Relaxed structures: MgPdF4

The outermost plane of F on both faces of a (010) film of MgPdF4 was replaced by H, Cl or Br. The film has 24 atoms in its cell. They relaxed, at the in-plane lattice that an earlier step gave it.

A (010) film of MgPdF4, about 13 Å thick ({110} on the underlying tetragonal axes), relaxed in PBEsol:
24
Lattice="3.3761 0 0 0 6.6209 0 0 0 25.4104" pbc="T T F"
F 1.688 3.31 6.567
Pd 1.688 0 7.528
Mg 0 3.31 7.495
F 0 1.268 7.557
F 0 5.353 7.557
F 1.688 3.31 9.022
F 1.688 0 10.031
Mg 0 0 11.029
Pd 1.688 3.31 10.999
F 0 1.986 11.058
F 0 4.635 11.058
F 1.688 0 12.436
F 1.688 3.31 12.974
Pd 1.688 0 14.411
F 0 1.324 14.352
Mg 0 3.31 14.382
F 0 5.297 14.352
F 1.688 3.31 15.38
F 1.688 0 16.388
Mg 0 0 17.915
F 0 2.043 17.853
Pd 1.688 3.31 17.883
F 0 4.578 17.853
F 1.688 0 18.843

A (010) film of MgPdF4, about 13 Å thick ({110} on the underlying tetragonal axes), relaxed in r2SCAN:
24
Lattice="3.3761 0 0 0 6.6209 0 0 0 25.4104" pbc="T T F"
F 1.688 3.31 6.58
Pd 1.688 0 7.502
Mg 0 3.31 7.498
F 0 1.283 7.554
F 0 5.338 7.554
F 1.688 3.31 9.039
F 1.688 0 10.048
Mg 0 0 11.028
Pd 1.688 3.31 10.997
F 0 1.956 11.071
F 0 4.665 11.071
F 1.688 0 12.465
F 1.688 3.31 12.946
F 0 1.355 14.34
F 0 5.266 14.34
Pd 1.688 0 14.413
Mg 0 3.31 14.383
F 1.688 3.31 15.363
F 1.688 0 16.372
Mg 0 0 17.912
F 0 2.028 17.856
Pd 1.688 3.31 17.909
F 0 4.593 17.856
F 1.688 0 18.83

A (010) film of MgPdF4, about 13 Å thick ({110} on the underlying tetragonal axes), with H for the outermost F, relaxed in PBEsol:
24
Lattice="3.3761 0 0 0 6.6209 0 0 0 25.2691" pbc="T T F"
H 1.688 3.31 6.578
Pd 1.688 0 7.404
F 0 1.28 7.421
F 0 5.341 7.421
Mg 0 3.31 7.554
F 1.688 3.31 8.917
F 1.688 0 9.925
Mg 0 0 10.943
Pd 1.688 3.31 10.934
F 0 1.988 10.971
F 0 4.633 10.971
F 1.688 0 12.334
F 1.688 3.31 12.935
Pd 1.688 0 14.335
F 0 1.322 14.298
Mg 0 3.31 14.326
F 0 5.299 14.298
F 1.688 3.31 15.344
F 1.688 0 16.352
Mg 0 0 17.715
F 0 2.03 17.848
F 0 4.591 17.848
Pd 1.688 3.31 17.865
H 1.688 0 18.691

A (010) film of MgPdF4, about 13 Å thick ({110} on the underlying tetragonal axes), with H for the outermost F, relaxed in r2SCAN:
24
Lattice="3.3761 0 0 0 6.6209 0 0 0 25.2691" pbc="T T F"
H 1.688 3.31 6.568
Pd 1.688 0 7.418
F 0 1.292 7.465
Mg 0 3.31 7.517
F 0 5.328 7.465
F 1.688 3.31 8.945
F 1.688 0 9.964
Pd 1.688 3.31 10.927
Mg 0 0 10.956
F 0 1.955 10.989
F 0 4.666 10.989
F 1.688 0 12.381
F 1.688 3.31 12.888
Pd 1.688 0 14.342
F 0 1.355 14.28
Mg 0 3.31 14.313
F 0 5.265 14.28
F 1.688 3.31 15.305
F 1.688 0 16.324
Mg 0 0 17.752
F 0 2.018 17.804
F 0 4.603 17.804
Pd 1.688 3.31 17.851
H 1.688 0 18.701

A (010) film of MgPdF4, about 13 Å thick ({110} on the underlying tetragonal axes), with Cl for the outermost F, relaxed in PBEsol:
24
Lattice="3.3761 0 0 0 6.6209 0 0 0 25.2691" pbc="T T F"
Cl 1.688 3.31 5.883
Mg 0 3.31 7.54
Pd 1.688 0 7.553
F 0 1.259 7.636
F 0 5.361 7.636
F 1.688 3.31 8.846
F 1.688 0 9.985
Pd 1.688 3.31 10.892
Mg 0 0 10.994
F 0 1.988 10.959
F 0 4.633 10.959
F 1.688 0 12.374
F 1.688 3.31 12.895
F 0 1.322 14.31
Mg 0 3.31 14.275
F 0 5.299 14.31
Pd 1.688 0 14.377
F 1.688 3.31 15.284
F 1.688 0 16.423
F 0 2.051 17.633
F 0 4.57 17.633
Mg 0 0 17.729
Pd 1.688 3.31 17.716
Cl 1.688 0 19.386

A (010) film of MgPdF4, about 13 Å thick ({110} on the underlying tetragonal axes), with Cl for the outermost F, relaxed in r2SCAN:
24
Lattice="3.3761 0 0 0 6.6209 0 0 0 25.2691" pbc="T T F"
Cl 1.688 3.31 5.887
Pd 1.688 0 7.539
Mg 0 3.31 7.536
F 0 1.278 7.658
F 0 5.343 7.658
F 1.688 3.31 8.87
F 1.688 0 10.029
Pd 1.688 3.31 10.883
Mg 0 0 11.003
F 0 1.955 10.98
F 0 4.666 10.98
F 1.688 0 12.429
F 1.688 3.31 12.84
F 0 1.356 14.289
Mg 0 3.31 14.266
F 0 5.265 14.289
Pd 1.688 0 14.386
F 1.688 3.31 15.24
F 1.688 0 16.399
F 0 2.032 17.611
F 0 4.589 17.611
Mg 0 0 17.733
Pd 1.688 3.31 17.73
Cl 1.688 0 19.382

A (010) film of MgPdF4, about 13 Å thick ({110} on the underlying tetragonal axes), with Br for the outermost F, relaxed in PBEsol:
24
Lattice="3.3761 0 0 0 6.6209 0 0 0 25.2691" pbc="T T F"
Br 1.688 3.31 5.606
Pd 1.688 0 7.526
F 0 1.275 7.596
Mg 0 3.31 7.586
F 0 5.346 7.596
F 1.688 3.31 8.763
F 1.688 0 9.952
F 0 1.993 10.939
Pd 1.688 3.31 10.888
F 0 4.628 10.939
Mg 0 0 10.989
F 1.688 0 12.338
F 1.688 3.31 12.931
F 0 1.318 14.33
Mg 0 3.31 14.28
F 0 5.303 14.33
Pd 1.688 0 14.381
F 1.688 3.31 15.317
F 1.688 0 16.506
Mg 0 0 17.683
F 0 2.036 17.673
Pd 1.688 3.31 17.743
F 0 4.585 17.673
Br 1.688 0 19.663

A (010) film of MgPdF4, about 13 Å thick ({110} on the underlying tetragonal axes), with Br for the outermost F, relaxed in r2SCAN:
24
Lattice="3.3761 0 0 0 6.6209 0 0 0 25.2691" pbc="T T F"
Br 1.688 3.31 5.623
Pd 1.688 0 7.521
F 0 1.292 7.629
Mg 0 3.31 7.584
F 0 5.329 7.629
F 1.688 3.31 8.793
F 1.688 0 9.997
Pd 1.688 3.31 10.879
Mg 0 0 10.998
F 0 1.966 10.953
F 0 4.654 10.953
F 1.688 0 12.392
F 1.688 3.31 12.877
F 0 1.344 14.316
Mg 0 3.31 14.271
F 0 5.277 14.316
Pd 1.688 0 14.391
F 1.688 3.31 15.272
F 1.688 0 16.476
F 0 2.019 17.64
F 0 4.602 17.64
Mg 0 0 17.685
Pd 1.688 3.31 17.748
Br 1.688 0 19.646
